Relaxed structures: Co5Al6

In Co5Al6, one Al atom in 18 (12-fold site) was replaced by Ga, Cd or Sn. All runs used one cell of 33 atoms, in which the atoms and the lattice relaxed.

Co5Al6 (C2/m), relaxed in r2SCAN:
{"group": "C2/m", "cell": {"a": 6.853, "b": 11.985, "c": 4.001, "beta": 125.71}, "sites": [["Al", "4i", 0.2365, 0.5, 0.2367], ["Al", "8j", 0.2433, 0.3364, 0.7433], ["Co", "2a", 0, 0, 0], ["Co", "4g", 0, 0.3272, 0], ["Co", "4h", 0, 0.1622, 0.5]]}

Co5Al6 (C2/m), relaxed in PBEsol:
{"group": "C2/m", "cell": {"a": 6.845, "b": 11.982, "c": 4.001, "beta": 125.74}, "sites": [["Al", "4i", 0.2367, 0.5, 0.237], ["Al", "8j", 0.2432, 0.3368, 0.7432], ["Co", "2a", 0, 0, 0], ["Co", "4g", 0, 0.327, 0], ["Co", "4h", 0, 0.1623, 0.5]]}

Co5Al6 (C2/m), relaxed in HSE06:
{"group": "C2/m", "cell": {"a": 6.819, "b": 11.943, "c": 3.979, "beta": 125.67}, "sites": [["Al", "4i", 0.2359, 0.5, 0.2359], ["Al", "8j", 0.2431, 0.3358, 0.7432], ["Co", "2a", 0, 0, 0], ["Co", "4g", 0, 0.327, 0], ["Co", "4h", 0, 0.1614, 0.5]]}

Co5Al6 (C2/m), relaxed in HISS:
{"group": "C2/m", "cell": {"a": 6.776, "b": 11.884, "c": 3.957, "beta": 125.67}, "sites": [["Al", "4i", 0.2365, 0.5, 0.2368], ["Al", "8j", 0.2435, 0.3352, 0.7435], ["Co", "2a", 0, 0, 0], ["Co", "4g", 0, 0.3272, 0], ["Co", "4h", 0, 0.1614, 0.5]]}

Ga substituting for Al (12-fold site) in Co5Al6 (C2/m), 1 in 18, relaxed in r2SCAN:
33
Lattice="-4.0013 -5.5663 0 -2.0006 -2.7831 5.993 -7.9998 5.5643 0" pbc="T T T"
Co -4.003 -5.561 0
Al -6.012 -4.106 0
Ga -5.998 -1.498 0
Al -2 -1.467 0
Co -7.994 -0.005 0
Co -4.005 -0.002 0
Al -9.994 1.463 0
Al -5.999 1.482 0
Al -6 4.106 0
Co -10.001 -0.001 1.946
Co -6.001 -0.002 1.935
Co -1.999 0.001 1.944
Al -8.003 -4.14 1.961
Al -3.999 -4.139 1.962
Al -8.006 -1.43 1.97
Al -3.995 -1.427 1.966
Al -8.001 1.428 1.957
Al -8 4.137 1.96
Co -10.001 -2.782 2.072
Co -6.001 -2.783 2.074
Co -2.001 -2.783 2.071
Co -4.002 -5.566 3.922
Co -8.001 0.002 3.921
Co -4 0 3.919
Al -6 -6.922 4.031
Al -5.996 -4.21 4.027
Co -12.002 -2.784 4.047
Co -4 -2.782 4.049
Al -10.001 -1.355 4.036
Al -6.003 -1.357 4.032
Al -10.001 1.354 4.033
Al -6.006 1.353 4.023
Co -8.002 -2.786 4.058

Ga substituting for Al (12-fold site) in Co5Al6 (C2/m), 1 in 18, relaxed in PBEsol:
33
Lattice="-4.0015 -5.5583 0 -2.0008 -2.7792 5.9908 -7.998 5.5546 0" pbc="T T T"
Co -4.004 -5.553 0
Al -6.012 -4.098 0
Ga -5.997 -1.493 0
Al -2 -1.464 0
Co -7.991 -0.007 0
Co -4.005 -0.003 0
Al -9.993 1.458 0
Al -5.999 1.478 0
Al -5.998 4.1 0
Co -10 -0.002 1.946
Co -6 -0.004 1.934
Co -1.999 0.001 1.944
Al -8.003 -4.134 1.957
Al -3.999 -4.132 1.957
Al -8.005 -1.43 1.964
Al -3.995 -1.426 1.961
Al -7.999 1.425 1.952
Al -7.999 4.129 1.955
Co -10 -2.779 2.073
Co -6.001 -2.779 2.074
Co -2.001 -2.779 2.072
Co -4.002 -5.558 3.919
Co -8 0 3.917
Co -4 0 3.917
Al -6 -6.911 4.033
Al -5.996 -4.205 4.03
Co -12 -2.782 4.044
Co -4 -2.778 4.046
Al -10 -1.354 4.039
Al -6.002 -1.355 4.034
Al -9.999 1.35 4.036
Al -6.004 1.349 4.027
Co -8.001 -2.784 4.057

Ga substituting for Al (12-fold site) in Co5Al6 (C2/m), 1 in 18, relaxed in HSE06:
33
Lattice="-3.9774 -5.5407 0 -1.9887 -2.7704 5.973 -7.9592 5.5438 0" pbc="T T T"
Co -3.979 -5.537 0
Al -5.975 -4.085 0
Ga -5.966 -1.493 0
Al -1.99 -1.464 0
Co -7.957 0.002 0
Co -3.979 0.004 0
Al -9.94 1.465 0
Al -5.967 1.477 0
Al -5.97 4.085 0
Co -9.947 0.003 1.93
Co -5.969 0.004 1.925
Co -1.989 0.001 1.929
Al -7.958 -4.117 1.961
Al -3.976 -4.119 1.964
Al -7.961 -1.42 1.969
Al -3.975 -1.421 1.965
Al -7.959 1.427 1.959
Al -7.959 4.121 1.962
Co -9.946 -2.766 2.067
Co -5.967 -2.772 2.074
Co -1.99 -2.77 2.067
Co -3.978 -5.54 3.906
Co -7.957 0.005 3.906
Co -3.979 -0.001 3.899
Al -5.964 -6.889 4.009
Al -5.963 -4.191 4.008
Co -11.936 -2.767 4.043
Co -7.958 -2.766 4.048
Co -3.977 -2.769 4.044
Al -9.948 -1.343 4.014
Al -5.969 -1.347 4.011
Al -9.948 1.351 4.011
Al -5.973 1.35 4.004

Ga substituting for Al (12-fold site) in Co5Al6 (C2/m), 1 in 18, relaxed in HISS:
33
Lattice="-3.9533 -5.5054 0 -1.9767 -2.7527 5.9425 -7.9157 5.512 0" pbc="T T T"
Co -3.955 -5.501 0
Al -5.94 -4.061 0
Ga -5.933 -1.48 0
Al -1.98 -1.451 0
Co -7.911 0.005 0
Co -3.956 0.005 0
Al -9.882 1.455 0
Al -5.933 1.465 0
Al -5.938 4.065 0
Co -9.891 0.006 1.921
Co -5.935 0.006 1.917
Co -1.978 0.002 1.92
Al -7.912 -4.091 1.958
Al -3.952 -4.094 1.961
Al -7.915 -1.407 1.964
Al -3.952 -1.409 1.961
Al -7.914 1.419 1.956
Al -7.915 4.1 1.958
Co -5.933 -2.753 2.061
Co -1.978 -2.752 2.054
Co -9.888 -2.746 2.054
Co -3.954 -5.505 3.889
Co -7.912 0.007 3.889
Co -3.956 0 3.882
Al -5.928 -6.847 3.982
Al -5.929 -4.162 3.982
Co -3.954 -2.75 4.023
Co -11.868 -2.747 4.021
Co -7.912 -2.747 4.025
Al -9.891 -1.334 3.987
Al -5.935 -1.339 3.984
Al -9.892 1.347 3.984
Al -5.939 1.346 3.978

Cd substituting for Al (12-fold site) in Co5Al6 (C2/m), 1 in 18, relaxed in r2SCAN:
33
Lattice="-4.0037 -5.5977 0 -2.0019 -2.7988 6.0434 -8.0085 5.5985 0" pbc="T T T"
Al -5.999 -4.196 0
Cd -6.022 -1.567 0
Al -1.994 -1.479 0
Co -8.053 0.044 0
Co -3.97 0.029 0
Al -10.015 1.481 0
Al -6.008 1.491 0
Al -6.003 4.133 0
Co -8.002 5.594 0
Al -8.005 -4.152 1.975
Al -4.002 -4.177 1.986
Al -8.008 -1.407 2.008
Al -4.003 -1.447 1.977
Co -10.015 0.007 1.958
Co -6.007 0.049 1.989
Co -1.997 -0.018 1.966
Al -8.011 1.448 1.982
Al -8.009 4.166 1.985
Co -10.009 -2.776 2.079
Co -2.004 -2.803 2.083
Co -6.002 -2.846 2.166
Co -4 -0.047 3.878
Co -4.006 -5.601 3.961
Co -8.007 0.023 3.964
Al -6.006 1.391 4.035
Al -6.004 -6.975 4.058
Al -6.005 -4.245 4.066
Co -12.017 -2.792 4.085
Co -3.998 -2.817 4.078
Co -8.009 -2.75 4.055
Al -10.013 -1.351 4.061
Al -6.004 -1.353 4.068
Al -10.011 1.368 4.059

Cd substituting for Al (12-fold site) in Co5Al6 (C2/m), 1 in 18, relaxed in PBEsol:
33
Lattice="-4.0031 -5.5877 0 -2.0016 -2.7939 6.0371 -8.0061 5.5877 0" pbc="T T T"
Al -5.996 -4.18 0
Cd -6.021 -1.561 0
Al -1.992 -1.474 0
Co -8.051 0.043 0
Co -3.969 0.03 0
Al -10.015 1.478 0
Al -6.007 1.482 0
Al -6.001 4.125 0
Co -8 5.584 0
Al -4.002 -4.17 1.98
Al -8.003 -4.143 1.967
Al -8.002 -1.407 1.996
Al -4.006 -1.448 1.963
Co -10.011 0.006 1.957
Co -6.005 0.049 1.988
Co -1.998 -0.019 1.964
Al -8.009 1.446 1.977
Al -8.006 4.158 1.979
Co -10.006 -2.772 2.08
Co -2.004 -2.797 2.082
Co -6 -2.842 2.168
Co -3.999 -0.048 3.869
Co -4.006 -5.591 3.955
Al -10.004 -4.201 4.041
Co -8.007 -2.745 4.049
Co -8.004 0.022 3.958
Al -6.004 -6.964 4.057
Al -6.007 -4.242 4.074
Co -12.013 -2.788 4.08
Co -3.999 -2.812 4.073
Al -10.011 -1.347 4.061
Al -6.002 -1.349 4.07
Al -10.008 1.364 4.058

Cd substituting for Al (12-fold site) in Co5Al6 (C2/m), 1 in 18, relaxed in HSE06:
33
Lattice="-3.9782 -5.5755 0 -1.9891 -2.7878 6.03 -7.9593 5.5776 0" pbc="T T T"
Al -5.957 -4.182 0
Cd -5.987 -1.568 0
Al -1.983 -1.478 0
Co -3.938 0.035 0
Co -8.011 0.051 0
Al -9.956 1.481 0
Al -5.97 1.482 0
Al -5.963 4.111 0
Co -7.952 5.572 0
Co -9.954 0.01 1.943
Al -3.977 -4.16 1.994
Al -7.955 -4.137 1.983
Al -7.956 -1.399 2.013
Al -3.981 -1.439 1.981
Co -1.982 -0.02 1.95
Co -5.971 0.056 1.98
Al -7.961 1.444 1.986
Al -7.959 4.151 1.99
Co -9.946 -2.762 2.077
Co -9.95 2.785 2.078
Co -5.964 -2.839 2.165
Co -3.975 -0.051 3.865
Al -5.967 -6.948 4.036
Al -5.97 -4.227 4.049
Al -9.95 -1.344 4.044
Al -5.966 -1.349 4.047
Co -11.939 -0.003 3.952
Co -7.957 0.026 3.953
Al -9.948 1.363 4.04
Al -5.967 1.388 4.017
Co -11.943 -2.778 4.087
Co -3.971 -2.807 4.08
Co -7.96 -2.731 4.05

Cd substituting for Al (12-fold site) in Co5Al6 (C2/m), 1 in 18, relaxed in HISS:
33
Lattice="-3.9554 -5.5409 0 -1.9777 -2.7705 5.9999 -7.9198 5.5473 0" pbc="T T T"
Cd -5.955 -1.555 0
Al -1.973 -1.466 0
Co -3.917 0.036 0
Co -7.969 0.054 0
Al -1.966 1.377 0
Al -9.905 1.473 0
Al -5.938 1.47 0
Al -5.936 4.092 0
Co -7.913 5.542 0
Co -9.902 0.013 1.935
Co -1.971 -0.017 1.943
Al -7.913 -4.111 1.979
Al -3.954 -4.135 1.991
Al -7.916 -1.386 2.008
Al -3.959 -1.425 1.98
Co -5.94 0.057 1.974
Al -7.92 1.437 1.983
Al -7.918 4.131 1.986
Co -9.894 -2.742 2.065
Co -9.9 2.772 2.066
Co -5.931 -2.818 2.15
Co -3.953 -0.047 3.85
Co -11.877 0.002 3.934
Co -7.916 0.029 3.935
Al -5.932 -6.906 4.009
Al -5.936 -4.196 4.02
Co -7.918 -2.713 4.025
Al -9.898 -1.333 4.017
Al -5.935 -1.341 4.021
Al -9.896 1.36 4.014
Al -5.938 1.385 3.992
Co -11.88 -2.757 4.065
Co -3.949 -2.788 4.057

Sn substituting for Al (12-fold site) in Co5Al6 (C2/m), 1 in 18, relaxed in r2SCAN:
33
Lattice="-4.0123 -5.5964 0 -2.0061 -2.7982 6.037 -8.0251 5.5969 0" pbc="T T T"
Sn -6.029 -1.549 0
Al -2.005 -1.486 0
Co -8.042 0.021 0
Co -4.003 0.004 0
Al -2.003 1.366 0
Al -10.035 1.478 0
Al -6.019 1.515 0
Al -6.009 4.139 0
Co -8.018 5.59 0
Al -4.008 -4.168 1.973
Al -8.022 -4.148 1.958
Al -8.054 -1.412 2.014
Al -3.984 -1.443 1.996
Co -10.037 0.008 1.961
Co -6.019 0.032 1.984
Co -2.001 -0.013 1.968
Al -8.032 1.449 1.969
Al -8.025 4.163 1.977
Co -10.034 -2.782 2.087
Co -6.016 -2.816 2.141
Co -10.029 2.796 2.09
Co -12.036 -0.002 3.947
Co -4.01 -0.018 3.896
Al -5.99 -4.241 4.041
Co -8.028 0.017 3.95
Al -6.048 1.386 4.023
Al -6.014 -6.966 4.064
Co -12.043 -2.79 4.076
Co -8.025 -2.767 4.053
Co -4.007 -2.811 4.069
Al -10.038 -1.349 4.068
Al -6.016 -1.35 4.079
Al -10.031 1.364 4.06

Sn substituting for Al (12-fold site) in Co5Al6 (C2/m), 1 in 18, relaxed in PBEsol:
33
Lattice="-4.0116 -5.59 0 -2.0058 -2.795 6.0334 -8.0201 5.5878 0" pbc="T T T"
Sn -6.027 -1.545 0
Al -2.003 -1.483 0
Co -8.039 0.018 0
Co -4.001 0.001 0
Al -2.001 1.366 0
Al -10.032 1.474 0
Al -6.017 1.509 0
Al -6.004 4.132 0
Co -8.012 5.581 0
Al -4.008 -4.163 1.968
Al -8.019 -4.144 1.952
Al -8.049 -1.412 2.009
Al -3.983 -1.443 1.99
Co -10.033 0.006 1.959
Co -6.015 0.031 1.983
Co -2.001 -0.014 1.968
Al -8.027 1.445 1.964
Al -8.021 4.155 1.972
Co -10.03 -2.78 2.086
Co -6.014 -2.813 2.14
Co -10.024 2.79 2.091
Co -12.03 -0.005 3.943
Co -8.024 0.015 3.947
Co -4.008 -0.018 3.893
Al -5.989 -4.238 4.043
Al -6.044 1.383 4.025
Al -6.013 -6.958 4.066
Co -12.039 -2.789 4.074
Co -8.021 -2.764 4.05
Co -4.006 -2.809 4.066
Al -10.033 -1.35 4.069
Al -6.013 -1.349 4.081
Al -10.026 1.36 4.061

Sn substituting for Al (12-fold site) in Co5Al6 (C2/m), 1 in 18, relaxed in HSE06:
33
Lattice="-3.9846 -5.5727 0 -1.9923 -2.7863 6.015 -7.9769 5.5781 0" pbc="T T T"
Sn -5.989 -1.556 0
Al -2.005 -1.487 0
Co -7.984 0.025 0
Co -3.984 0.006 0
Al -2.001 1.357 0
Al -9.959 1.477 0
Al -5.978 1.518 0
Al -5.964 4.122 0
Co -7.971 5.572 0
Co -9.975 0.011 1.944
Co -1.984 -0.01 1.949
Al -7.97 -4.123 1.951
Al -3.98 -4.145 1.973
Al -8.003 -1.408 2.01
Al -3.959 -1.438 1.991
Co -5.984 0.035 1.965
Al -7.983 1.45 1.963
Al -7.976 4.148 1.977
Co -9.972 -2.765 2.089
Co -5.975 -2.801 2.146
Co -9.967 2.79 2.089
Co -11.96 0.004 3.926
Co -7.98 0.022 3.926
Co -3.983 -0.015 3.869
Al -5.972 -6.931 4.042
Al -5.951 -4.224 4.024
Co -7.976 -2.752 4.05
Al -9.968 1.362 4.038
Al -6.011 1.378 4.005
Co -11.967 -2.775 4.071
Co -3.977 -2.797 4.066
Al -9.975 -1.336 4.052
Al -5.978 -1.336 4.064

Sn substituting for Al (12-fold site) in Co5Al6 (C2/m), 1 in 18, relaxed in HISS:
33
Lattice="-3.9594 -5.5432 0 -1.9797 -2.7716 5.9829 -7.9305 5.5517 0" pbc="T T T"
Sn -5.952 -1.547 0
Al -1.998 -1.478 0
Co -7.934 0.028 0
Co -3.961 0.008 0
Al -1.993 1.349 0
Al -9.896 1.469 0
Al -5.94 1.51 0
Al -5.927 4.105 0
Co -7.925 5.545 0
Al -7.921 -4.101 1.948
Co -9.915 0.013 1.932
Co -1.973 -0.009 1.935
Al -3.955 -4.124 1.971
Al -7.953 -1.398 2.004
Al -3.936 -1.428 1.986
Co -5.948 0.036 1.951
Al -7.935 1.444 1.959
Al -7.929 4.131 1.974
Co -5.938 -2.786 2.133
Co -9.912 -2.747 2.077
Co -9.909 2.778 2.076
Co -3.959 -0.014 3.85
Co -11.888 0.007 3.907
Co -7.932 0.025 3.906
Al -5.935 -6.896 4.012
Al -5.916 -4.2 3.997
Co -3.952 -2.781 4.048
Co -7.928 -2.736 4.032
Al -9.915 -1.328 4.024
Al -5.942 -1.329 4.035
Al -9.909 1.359 4.009
Al -5.974 1.373 3.978
Co -11.894 -2.758 4.051
